Relaxed structures: SiN2

Films of SiN2 with (110) faces were cut to different thicknesses. Each has the bulk's composition, and bare surfaces. The in-plane lattice was held at the bulk's, and all atoms relaxed.

The (110) surface of SiN2 (Pa-3), 4.7 Å film, relaxed in HSE06 (VASP):
18
Lattice="4.4194 0 0 0 6.25 0 0 0 17.3351" pbc="T T F"
N 3.783 1.575 6.338
Si 2.297 1.538 7.205
N 3.911 4.215 7.231
N 0.479 5.214 7.178
Si 2.218 4.746 7.252
N 0.375 1.621 7.473
N 2.615 0.025 8.062
N 1.791 3.699 8.613
Si 0 0 8.668
N 2.628 2.551 8.722
Si 0 3.125 8.668
N 1.804 6.225 9.273
N 4.045 4.629 9.863
Si 2.201 1.504 10.084
N 0.508 2.035 10.104
Si 2.122 4.712 10.13
N 3.94 1.035 10.157
N 0.637 4.675 10.997

The (110) surface of SiN2 (Pa-3), 4.7 Å film, relaxed in PBEsol (VASP):
18
Lattice="4.4427 0 0 0 6.2829 0 0 0 17.3351" pbc="T T F"
N 3.87 1.575 6.361
Si 2.324 1.559 7.198
N 3.951 4.228 7.244
Si 2.221 4.755 7.193
N 0.454 5.231 7.188
N 0.369 1.612 7.474
N 2.624 0.018 8.043
N 1.799 3.722 8.609
Si 0 0 8.668
N 2.643 2.561 8.726
Si 0 3.141 8.668
N 1.818 6.265 9.292
N 4.074 4.671 9.861
N 3.989 1.052 10.147
Si 2.222 1.528 10.142
N 0.491 2.055 10.091
Si 2.118 4.724 10.137
N 0.572 4.708 10.974

The (110) surface of SiN2 (Pa-3), 4.7 Å film, relaxed in r2SCAN (VASP):
18
Lattice="4.4408 0 0 0 6.2802 0 0 0 17.3351" pbc="T T F"
N 3.819 1.579 6.331
Si 2.317 1.548 7.203
N 3.939 4.232 7.242
Si 2.226 4.764 7.221
N 0.47 5.238 7.188
N 0.382 1.624 7.478
N 2.631 0.023 8.041
N 1.796 3.724 8.611
Si 0 0 8.668
N 2.645 2.556 8.724
Si 0 3.14 8.668
N 1.81 6.257 9.294
N 4.059 4.656 9.857
N 3.971 1.042 10.147
Si 2.214 1.516 10.114
N 0.502 2.048 10.093
Si 2.124 4.732 10.133
N 0.622 4.701 11.004

The (110) surface of SiN2 (Pa-3), 6.3 Å film, relaxed in HSE06 (VASP):
24
Lattice="4.4194 0 0 0 6.25 0 0 0 18.9058" pbc="T T F"
N 3.759 1.538 6.345
N 3.914 4.2 7.112
N 0.534 5.208 7.098
Si 2.316 1.517 7.274
Si 2.243 4.741 7.337
N 0.395 1.603 7.487
N 2.637 0.019 8.137
Si 4.405 3.136 8.532
Si 0.077 6.235 8.551
N 1.8 3.671 8.683
N 2.631 2.5 8.756
N 1.807 0.006 9.325
N 4.017 4.682 9.581
N 0.421 2.188 10.15
N 4.01 1.017 10.222
Si 2.195 1.551 10.374
Si 2.286 4.702 10.355
N 0.427 4.669 10.769
N 2.605 3.084 11.419
Si 0.106 3.17 11.632
Si 0.033 6.197 11.569
N 1.704 0.488 11.793
N 2.744 5.73 11.807
N 1.549 3.149 12.56

The (110) surface of SiN2 (Pa-3), 6.3 Å film, relaxed in PBEsol (VASP):
24
Lattice="4.4427 0 0 0 6.2829 0 0 0 18.9058" pbc="T T F"
N 3.813 1.53 6.341
N 3.944 4.226 7.113
N 0.517 5.231 7.094
Si 2.332 1.536 7.253
Si 2.249 4.759 7.297
N 0.389 1.612 7.474
N 2.64 0.02 8.12
Si 4.431 3.154 8.536
Si 0.069 6.268 8.558
N 1.811 3.694 8.678
N 2.647 2.515 8.754
N 1.814 0.006 9.327
N 4.035 4.706 9.579
N 4.032 1.018 10.228
N 0.426 2.197 10.152
Si 2.291 4.727 10.348
Si 2.21 1.559 10.37
N 0.418 4.692 10.786
N 2.61 3.1 11.432
Si 0.028 6.236 11.609
Si 0.111 3.176 11.653
N 1.723 0.486 11.793
N 2.738 5.764 11.812
N 1.591 3.182 12.565

The (110) surface of SiN2 (Pa-3), 6.3 Å film, relaxed in r2SCAN (VASP):
24
Lattice="4.4408 0 0 0 6.2802 0 0 0 18.9058" pbc="T T F"
N 3.775 1.54 6.317
N 3.936 4.218 7.11
N 0.533 5.237 7.093
Si 2.328 1.525 7.261
Si 2.254 4.763 7.314
N 0.399 1.61 7.491
N 2.651 0.019 8.118
Si 4.429 3.15 8.531
Si 0.074 6.264 8.55
N 2.65 2.508 8.748
N 1.806 3.694 8.673
N 1.811 0.006 9.329
N 4.031 4.704 9.577
N 4.026 1.016 10.233
N 0.429 2.202 10.158
Si 2.208 1.56 10.375
Si 2.294 4.726 10.355
N 0.431 4.691 10.788
N 2.619 3.101 11.415
Si 0.108 3.185 11.645
Si 0.033 6.228 11.592
N 1.716 0.492 11.796
N 2.753 5.753 11.813
N 1.555 3.17 12.589

The (110) surface of SiN2 (Pa-3), 7.9 Å film, relaxed in HSE06 (VASP):
30
Lattice="4.4194 0 0 0 6.25 0 0 0 20.4766" pbc="T T F"
N 3.759 1.537 6.337
N 3.9 4.21 7.144
N 0.504 5.217 7.128
Si 2.297 1.509 7.236
Si 2.222 4.752 7.307
N 0.378 1.607 7.498
N 2.621 0.021 8.129
Si 4.389 3.14 8.577
Si 0.044 6.242 8.618
N 2.614 2.504 8.704
N 1.78 3.673 8.655
N 1.789 0.005 9.312
N 4.004 4.688 9.643
N 4.005 0.966 10.244
Si 2.21 1.562 10.238
N 0.414 2.159 10.233
Si 2.21 4.687 10.238
N 0.416 4.687 10.834
N 2.63 3.12 11.165
N 1.805 0.621 11.772
N 2.64 5.702 11.822
Si 4.375 3.133 11.859
Si 0.03 6.235 11.9
N 1.798 3.104 12.348
N 4.041 1.518 12.978
Si 2.122 1.616 13.241
Si 2.197 4.623 13.17
N 3.915 4.158 13.349
N 0.519 5.165 13.332
N 0.66 1.588 14.14

The (110) surface of SiN2 (Pa-3), 7.9 Å film, relaxed in PBEsol (VASP):
30
Lattice="4.4427 0 0 0 6.2829 0 0 0 20.4766" pbc="T T F"
N 3.823 1.531 6.328
N 3.939 4.234 7.148
N 0.484 5.237 7.123
Si 2.321 1.523 7.21
Si 2.231 4.768 7.252
N 0.377 1.609 7.487
N 2.628 0.019 8.109
Si 4.42 3.153 8.579
N 1.793 3.697 8.641
Si 0.04 6.275 8.615
N 2.634 2.518 8.696
N 1.797 0.004 9.309
N 4.026 4.712 9.64
N 4.024 0.972 10.245
Si 2.221 1.571 10.238
N 0.419 2.169 10.232
Si 2.221 4.712 10.238
N 0.417 4.712 10.837
N 2.645 3.138 11.168
N 1.809 0.623 11.781
N 2.649 5.727 11.836
Si 4.403 3.149 11.861
Si 0.022 6.271 11.898
N 1.815 3.123 12.368
N 4.066 1.533 12.989
Si 2.211 4.656 13.224
Si 2.122 1.618 13.266
N 0.504 5.19 13.328
N 3.958 4.187 13.354
N 0.62 1.611 14.148

The (110) surface of SiN2 (Pa-3), 7.9 Å film, relaxed in r2SCAN (VASP):
30
Lattice="4.4408 0 0 0 6.2802 0 0 0 20.4766" pbc="T T F"
N 3.777 1.539 6.305
N 3.925 4.229 7.141
N 0.5 5.245 7.123
Si 2.311 1.516 7.22
Si 2.233 4.773 7.276
N 0.384 1.611 7.501
N 2.635 0.021 8.107
Si 4.414 3.153 8.571
N 1.787 3.698 8.642
Si 0.041 6.272 8.614
N 2.634 2.512 8.695
N 1.793 0.004 9.313
N 4.019 4.711 9.635
N 4.019 0.967 10.244
Si 2.22 1.57 10.238
N 0.421 2.174 10.233
Si 2.22 4.71 10.238
N 0.422 4.71 10.842
N 2.648 3.136 11.164
N 1.807 0.628 11.782
N 2.654 5.722 11.835
Si 4.399 3.148 11.862
Si 0.027 6.267 11.906
N 1.805 3.12 12.369
N 4.057 1.529 12.975
Si 2.208 4.647 13.201
Si 2.13 1.624 13.256
N 0.516 5.191 13.336
N 3.941 4.175 13.354
N 0.664 1.601 14.172

The (110) surface of SiN2 (Pa-3), 9.4 Å film, relaxed in HSE06 (VASP):
36
Lattice="4.4194 0 0 0 6.25 0 0 0 22.0473" pbc="T T F"
N 3.763 1.536 6.344
N 3.909 4.208 7.142
N 0.52 5.215 7.127
Si 2.309 1.509 7.254
Si 2.234 4.75 7.327
N 0.391 1.605 7.498
N 2.631 0.02 8.144
Si 4.401 3.139 8.565
Si 0.06 6.24 8.601
N 2.627 2.503 8.726
N 1.791 3.673 8.67
N 1.8 0.005 9.331
N 4.01 4.684 9.638
N 4.018 0.966 10.206
N 0.432 2.156 10.203
Si 2.22 1.563 10.285
Si 2.229 4.691 10.289
N 0.428 4.684 10.825
N 2.638 3.129 11.222
N 1.808 0.597 11.842
Si 0.02 3.122 11.758
N 2.642 5.657 11.845
Si 0.011 6.249 11.763
N 1.801 3.129 12.409
N 4.01 1.558 12.716
N 0.417 5.309 13.321
Si 2.269 1.572 13.446
N 4.001 4.14 13.377
Si 2.191 4.673 13.482
N 0.421 1.542 13.903
N 2.601 6.207 14.549
Si 0.024 3.063 14.721
Si 0.099 0.053 14.793
N 2.729 2.597 14.92
N 1.7 3.605 14.905
N 1.553 0.027 15.703

The (110) surface of SiN2 (Pa-3), 9.4 Å film, relaxed in PBEsol (VASP):
36
Lattice="4.4427 0 0 0 6.2829 0 0 0 22.0473" pbc="T T F"
N 3.82 1.53 6.329
N 3.944 4.233 7.14
N 0.499 5.236 7.116
Si 2.328 1.524 7.225
Si 2.241 4.768 7.271
N 0.387 1.608 7.481
N 2.635 0.019 8.12
Si 4.429 3.154 8.564
Si 0.053 6.274 8.595
N 2.643 2.518 8.713
N 1.803 3.697 8.652
N 1.806 0.004 9.324
N 4.03 4.708 9.632
N 4.036 0.972 10.201
N 0.433 2.167 10.198
Si 2.23 1.571 10.278
Si 2.238 4.715 10.279
N 0.427 4.709 10.825
N 2.649 3.145 11.222
Si 0.009 0 11.769
N 1.814 0.599 11.846
Si 0.017 3.139 11.769
N 2.655 5.686 11.849
N 1.809 3.145 12.416
N 4.027 1.567 12.723
N 0.422 5.336 13.334
N 4.024 4.157 13.395
Si 2.274 1.58 13.452
Si 2.208 4.7 13.484
N 0.414 1.551 13.927
N 2.608 6.245 14.567
Si 0.107 0.046 14.823
Si 0.02 3.086 14.777
N 2.72 2.618 14.931
N 1.722 3.621 14.907
N 1.599 0.041 15.718

The (110) surface of SiN2 (Pa-3), 9.4 Å film, relaxed in r2SCAN (VASP):
36
Lattice="4.4408 0 0 0 6.2802 0 0 0 22.0473" pbc="T T F"
N 3.78 1.537 6.307
N 3.933 4.227 7.134
N 0.516 5.243 7.117
Si 2.322 1.517 7.234
Si 2.244 4.772 7.294
N 0.396 1.61 7.496
N 2.645 0.02 8.118
Si 4.426 3.153 8.556
Si 0.057 6.271 8.594
N 2.646 2.511 8.711
N 1.798 3.697 8.652
N 1.803 0.004 9.327
N 4.025 4.706 9.628
N 4.033 0.966 10.203
N 0.439 2.171 10.2
Si 2.231 1.571 10.278
Si 2.239 4.713 10.284
N 0.433 4.706 10.831
N 2.654 3.144 11.216
N 1.812 0.604 11.844
Si 0.019 3.137 11.764
N 2.659 5.679 11.847
Si 0.011 6.279 11.77
N 1.805 3.144 12.42
N 4.024 1.566 12.72
N 0.425 5.339 13.336
N 4.018 4.153 13.395
Si 2.277 1.58 13.453
Si 2.205 4.697 13.491
N 0.425 1.55 13.929
N 2.617 6.24 14.552
Si 0.102 0.053 14.813
Si 0.024 3.079 14.754
N 2.736 2.607 14.93
N 1.712 3.623 14.913
N 1.56 0.033 15.74
